Relaxed structures: C20H17N3O3

Hydrostatic pressure was applied to C20H17N3O3. The atoms and the lattice relaxed at each pressure.

C20H17N3O3 (P1), relaxed in HSE06+D3 (VASP):
43
Lattice="5.5095 0.0631 -0.0091 0.9835 8.8185 0.181 1.7144 2.9866 8.6884" pbc="T T T"
C 5.099 2.049 0.197
C 5.252 8.578 0.375
H 5.047 3.073 0.544
O 3.725 5.298 0.644
C 4.224 1.075 0.659
H 4.084 6.854 0.948
N 4.31 7.874 1.09
H 2.617 3.05 1.396
N 3.244 1.111 1.639
H 1.686 7.004 1.636
C 3.732 8.686 1.973
C 2.72 2.336 2.218
H 1.717 2.121 2.588
C 1.769 7.358 2.654
C 2.782 8.254 2.99
C 3.565 2.937 3.305
H 5.588 6.31 3.341
H 2.307 4.668 3.4
H 4.996 1.341 3.462
C 6.382 6.995 3.609
C 4.688 2.313 3.829
C 3.182 4.178 3.805
C 2.931 8.666 4.318
H 3.754 9.305 4.613
C 5.422 2.927 4.836
C 3.908 4.786 4.814
C 6.51 7.429 4.922
H 6.295 2.432 5.239
H 3.592 5.748 5.2
C 5.036 4.16 5.333
C 2.045 8.211 5.28
H 5.803 7.107 5.676
H 5.605 4.629 6.126
H 2.18 8.507 6.31
H 3.097 2.938 6.837
O 4.967 9.134 7.389
C 2.32 3.227 7.533
H 2.974 5.276 7.612
O 4.413 7.088 7.847
H 2.463 10.065 7.814
C 2.254 4.557 7.978
C 7.916 11.153 8.14
N 4.931 8.169 8.169

C20H17N3O3 (P1), relaxed in r2SCAN+D3(BJ) (our DFT code):
43
Lattice="5.4416 0.1039 -0.0223 1.0368 8.7829 0.2198 1.6939 3.027 8.6096" pbc="T T T"
C 5.064 2.079 0.182
C 5.257 8.571 0.382
H 5.013 3.101 0.537
C 4.183 1.105 0.635
O 3.727 5.276 0.678
H 4.085 6.84 0.953
N 4.31 7.865 1.091
H 2.581 3.083 1.371
N 3.201 1.14 1.618
H 1.721 6.958 1.651
C 3.733 8.677 1.983
C 2.676 2.371 2.195
H 1.673 2.157 2.566
C 1.786 7.329 2.663
C 2.785 8.247 2.996
C 3.526 2.97 3.281
H 5.541 6.313 3.338
H 4.955 1.371 3.431
H 2.267 4.7 3.378
C 6.324 7.012 3.604
C 4.654 2.345 3.798
C 3.145 4.215 3.78
C 2.915 8.682 4.323
H 3.729 9.336 4.611
C 5.398 2.965 4.797
C 3.882 4.829 4.78
C 6.434 7.465 4.914
H 6.275 2.473 5.193
H 3.572 5.795 5.163
C 5.017 4.205 5.292
C 2.026 8.226 5.283
H 5.724 7.146 5.667
H 5.597 4.678 6.074
H 2.143 8.539 6.31
H 3.112 2.964 6.754
O 4.99 9.18 7.34
C 2.333 3.255 7.446
H 2.994 5.302 7.533
O 4.381 7.139 7.776
H 2.523 10.057 7.759
C 2.271 4.584 7.896
N 4.921 8.208 8.112
C 7.906 11.186 8.073

C20H17N3O3 (P1), at 2 GPa, relaxed in HSE06+D3 (VASP):
43
Lattice="5.2154 0.1678 -0.059 1.1059 8.6817 0.3822 1.5993 3.176 8.3963" pbc="T T T"
C 4.879 2.162 0.086
H 4.828 3.183 0.441
C 4.006 1.185 0.542
C 5.173 8.55 0.468
O 3.768 5.261 0.757
H 4.077 6.805 1.078
N 4.256 7.833 1.195
H 2.351 3.122 1.288
N 3.035 1.205 1.529
H 1.701 6.903 1.787
C 2.482 2.411 2.108
C 3.679 8.638 2.083
H 1.491 2.171 2.49
C 1.767 7.284 2.794
C 2.76 8.202 3.116
C 3.329 3.024 3.174
H 4.751 1.43 3.336
H 2.066 4.738 3.254
H 5.303 6.341 3.439
C 4.457 2.41 3.687
C 2.952 4.27 3.653
C 6.086 7.039 3.7
C 2.906 8.634 4.436
C 3.699 4.904 4.624
C 5.214 3.049 4.656
H 3.72 9.288 4.722
H 6.099 2.57 5.045
H 3.39 5.873 4.993
C 6.206 7.492 5.003
C 4.841 4.295 5.126
C 2.026 8.182 5.402
H 5.499 7.173 5.757
H 5.436 4.785 5.883
H 2.155 8.489 6.427
H 3.095 3.13 6.529
C 2.307 3.422 7.207
O 4.924 9.33 7.226
H 2.946 5.473 7.28
C 2.225 4.752 7.639
H 2.586 10.119 7.694
O 4.06 7.417 7.763
N 4.776 8.397 8.028
C 2.519 11.146 8.019

C20H17N3O3 (P1), at 2 GPa, relaxed in rVV10 (our DFT code):
43
Lattice="5.1874 0.2012 -0.0697 1.1539 8.7165 0.4112 1.5915 3.2286 8.3538" pbc="T T T"
C 4.876 2.205 0.064
H 4.822 3.232 0.425
C 3.991 1.221 0.513
C 5.209 8.609 0.464
O 3.814 5.261 0.792
H 4.12 6.84 1.087
N 4.285 7.882 1.193
H 2.318 3.172 1.263
N 3.01 1.241 1.508
H 1.737 6.92 1.8
C 2.444 2.458 2.091
C 3.7 8.693 2.093
H 1.446 2.212 2.472
C 1.789 7.317 2.81
C 2.781 8.253 3.133
C 3.299 3.072 3.164
H 2.033 4.8 3.241
H 5.282 6.402 3.442
C 2.928 4.332 3.64
C 4.438 2.452 3.675
C 6.064 7.109 3.707
H 5.878 10.177 3.739
C 2.916 8.699 4.463
C 5.217 3.103 4.634
C 3.696 4.98 4.602
H 3.731 9.362 4.751
H 6.112 2.621 5.016
H 3.394 5.96 4.969
C 6.172 7.574 5.019
C 4.852 4.367 5.098
C 2.024 8.244 5.432
H 5.465 4.871 5.843
H 5.454 7.255 5.772
H 3.143 3.172 6.478
H 2.145 8.561 6.463
C 2.345 3.469 7.152
H 2.989 5.534 7.231
O 4.946 9.43 7.194
C 2.259 4.81 7.586
O 4.051 7.483 7.721
H 2.664 10.187 7.662
N 4.791 8.472 7.998
C 2.592 11.221 7.988

C20H17N3O3 (P1), at 2 GPa, relaxed in r2SCAN+D3(BJ) (our DFT code):
43
Lattice="5.1644 0.1962 -0.0728 1.1424 8.6554 0.4102 1.5771 3.2051 8.3487" pbc="T T T"
C 4.859 2.179 0.077
H 4.811 3.197 0.441
C 3.978 1.203 0.524
C 5.173 8.54 0.469
O 3.749 5.24 0.792
H 4.072 6.789 1.079
N 4.251 7.822 1.192
H 2.328 3.143 1.268
N 3.006 1.223 1.514
H 1.723 6.865 1.803
C 2.448 2.433 2.09
C 3.678 8.627 2.089
H 1.455 2.193 2.467
C 1.775 7.263 2.804
C 2.761 8.193 3.121
C 3.293 3.045 3.159
H 2.016 4.747 3.247
H 4.722 1.456 3.308
H 5.252 6.359 3.434
C 2.91 4.29 3.642
C 4.429 2.435 3.663
C 6.031 7.06 3.694
C 2.896 8.645 4.44
C 5.194 3.082 4.625
C 3.665 4.933 4.604
H 3.706 9.307 4.719
H 6.088 2.61 5.002
H 3.357 5.903 4.972
C 6.138 7.532 4.995
C 4.819 4.33 5.096
C 2.009 8.2 5.405
H 5.422 7.225 5.745
H 5.42 4.828 5.843
H 2.126 8.523 6.426
H 3.103 3.141 6.482
C 2.315 3.436 7.158
H 2.967 5.483 7.244
O 4.933 9.36 7.204
C 2.239 4.767 7.597
O 4.038 7.446 7.707
H 2.618 10.109 7.664
N 4.758 8.42 7.995
C 2.553 11.136 7.991

C20H17N3O3 (P1), at 4 GPa, relaxed in HSE06+D3 (VASP):
43
Lattice="5.0769 0.2131 -0.0855 1.1538 8.5815 0.4703 1.5369 3.2535 8.2136" pbc="T T T"
H 4.738 3.224 0.396
C 3.903 1.232 0.48
C 5.124 8.498 0.498
O 3.818 5.208 0.801
H 4.07 6.743 1.131
H 2.222 3.149 1.232
N 4.215 7.777 1.226
N 2.931 1.246 1.464
H 1.703 6.818 1.828
C 2.362 2.436 2.046
C 3.64 8.579 2.113
H 1.376 2.182 2.429
C 1.751 7.216 2.828
C 3.206 3.049 3.104
C 2.731 8.142 3.149
H 1.938 4.748 3.182
H 5.145 6.328 3.436
C 4.341 2.442 3.601
C 2.833 4.296 3.574
C 5.922 7.028 3.699
H 5.782 10.042 3.723
C 5.116 3.096 4.543
C 3.596 4.944 4.52
C 2.868 8.587 4.464
H 3.675 9.248 4.749
H 6.014 2.628 4.912
H 3.291 5.915 4.883
C 4.751 4.345 5.001
C 6.029 7.493 4.997
C 1.984 8.139 5.424
H 5.364 4.85 5.733
H 5.313 7.179 5.744
H 3.092 3.197 6.351
H 2.102 8.456 6.445
C 2.298 3.495 7.016
H 2.943 5.541 7.097
O 4.883 9.389 7.112
C 2.213 4.825 7.445
H 2.621 10.095 7.587
O 3.937 7.527 7.675
N 4.716 8.463 7.916
C 2.554 11.123 7.907
C 6.319 5.46 8.247

C20H17N3O3 (P1), at 4 GPa, relaxed in r2SCAN+D3(BJ) (our DFT code):
43
Lattice="5.0262 0.2311 -0.0992 1.1721 8.566 0.4782 1.5099 3.2636 8.1854" pbc="T T T"
H 4.714 3.231 0.386
C 3.871 1.243 0.46
C 5.104 8.489 0.48
O 3.791 5.188 0.828
H 4.051 6.729 1.12
H 2.193 3.164 1.21
N 4.193 7.768 1.21
N 2.903 1.257 1.451
H 1.706 6.788 1.834
C 2.323 2.451 2.027
C 3.622 8.57 2.106
H 1.335 2.196 2.402
C 1.745 7.2 2.829
C 3.163 3.065 3.088
C 2.72 8.138 3.144
H 1.882 4.753 3.17
H 5.081 6.342 3.426
C 4.301 2.458 3.582
C 2.782 4.309 3.562
C 5.857 7.044 3.687
H 5.758 10.044 3.709
C 5.08 3.115 4.522
C 3.548 4.962 4.504
C 2.853 8.598 4.458
H 3.657 9.267 4.733
H 5.982 2.651 4.884
H 3.246 5.934 4.868
C 4.709 4.366 4.983
C 5.958 7.521 4.983
C 1.964 8.155 5.42
H 5.323 4.876 5.71
H 5.239 7.215 5.73
H 3.09 3.187 6.322
H 2.076 8.483 6.438
C 2.296 3.489 6.985
H 2.948 5.533 7.068
O 4.871 9.396 7.102
C 2.215 4.821 7.413
O 3.92 7.519 7.624
H 2.629 10.074 7.566
N 4.69 8.459 7.893
C 2.563 11.102 7.882
C 6.266 5.479 8.204
